Relaxed structures: NaLiTa2O6

One point defect at a time was put into NaLiTa2O6: Na-on-Li antisite; Ta-on-Li antisite; Ta vacancy (site 1 of 2). The perfect cell has 40 atoms. Its lattice was held, and the atoms relaxed.

A neutral Na-on-Li antisite in NaLiTa2O6 (R3), 40-atom cell, relaxed in PBE (VASP):
{"group": "R3", "cell": {"a": 10.796, "c": 13.896}, "sites": [["Li", "9b", 0.1642, 0.3352, 0.048], ["Na", "3a", 0, 0, 0.2415], ["Na", "3a", 0, 0, 0.7413], ["Na", "9b", 0.0014, 0.4999, 0.2412], ["O", "9b", 0.0008, 0.7009, 0.7624], ["O", "9b", 0.0345, 0.1669, 0.4307], ["O", "9b", 0.047, 0.877, 0.9293], ["O", "9b", 0.0502, 0.3778, 0.934], ["O", "9b", 0.125, 0.4545, 0.4322], ["O", "9b", 0.1261, 0.6727, 0.9329], ["O", "9b", 0.1627, 0.0291, 0.0957], ["O", "9b", 0.165, 0.1188, 0.599], ["Ta", "3a", 0, 0, 0.0025], ["Ta", "3a", 0, 0, 0.5036], ["Ta", "9b", 0.0019, 0.5013, 0.0052], ["Ta", "9b", 0.1683, 0.3379, 0.8348]]}

A neutral Ta-on-Li antisite in NaLiTa2O6 (R3), 40-atom cell, spin-polarized, relaxed in PBE (VASP):
{"group": "R3", "cell": {"a": 10.796, "c": 13.896}, "sites": [["Li", "9b", 0.0086, 0.5058, 0.7226], ["Na", "3a", 0, 0, 0.2372], ["Na", "9b", 0.1708, 0.3438, 0.5803], ["O", "9b", 0.0009, 0.2896, 0.2608], ["O", "9b", 0.0025, 0.1804, 0.7562], ["O", "9b", 0.0285, 0.1694, 0.4304], ["O", "9b", 0.0331, 0.6708, 0.4317], ["O", "9b", 0.0518, 0.8793, 0.9321], ["O", "9b", 0.1286, 0.6732, 0.9322], ["O", "9b", 0.167, 0.1333, 0.6013], ["O", "9b", 0.1688, 0.0352, 0.0937], ["Ta", "3a", 0, 0, 0.0088], ["Ta", "3a", 0, 0, 0.5065], ["Ta", "3a", 0, 0, 0.6939], ["Ta", "9b", 0.0117, 0.5064, 0.0106], ["Ta", "9b", 0.1651, 0.8304, 0.8409]]}

A neutral Ta vacancy (site 1 of 2) in NaLiTa2O6 (R3), 40-atom cell, spin-polarized, relaxed in PBE (VASP):
39
Lattice="-5.3979 -3.1165 4.6319 -5.3979 3.1165 -4.6319 0 -6.2329 -4.6319" pbc="T T T"
Na -5.375 -3.097 -6.223
O -6.727 -5.124 -5.578
O -3.083 -3.221 -5.609
O -6.489 -0.954 -5.599
O -9.072 -5.65 -5.494
Ta -2.66 -1.643 -4.617
Ta -5.486 -6.272 -4.544
Li -2.28 -4.654 -3.991
Li -8.237 -5.004 -3.858
Li -5.562 0.216 -3.881
O -1.457 -2.906 -3.481
O -7.153 -6.621 -3.389
O -7.546 0.212 -3.446
O -5.034 -4.717 -3.337
O -7.007 -2.586 -3.31
O -4.197 -1.959 -3.326
O -1.877 -6.187 -2.983
O -9.853 -4.565 -3.013
O -4.481 1.422 -2.918
Ta -2.813 -7.76 -2.302
Ta -5.412 -3.112 -2.33
Ta -2.582 1.418 -2.226
Na -2.609 -1.504 -1.198
Na -5.424 -6.407 -1.104
O -9.173 -3.567 -1.065
Na -8.184 -1.497 -1.089
O -3.108 -6.116 -1.012
O -6.47 -4.284 -1.012
O -3.885 -3.438 -0.981
O -5.87 -1.624 -0.954
O -3.921 0.377 -0.984
O -6.687 -8.34 -0.94
O -0.394 -1.782 -0.845
Ta -2.699 -4.556 0.058
Li -5.461 -3.109 0.614
O -7.497 -3.223 1.263
O -4.289 -4.764 1.356
O -4.485 -1.273 1.373
Ta -5.329 -6.096 2.311
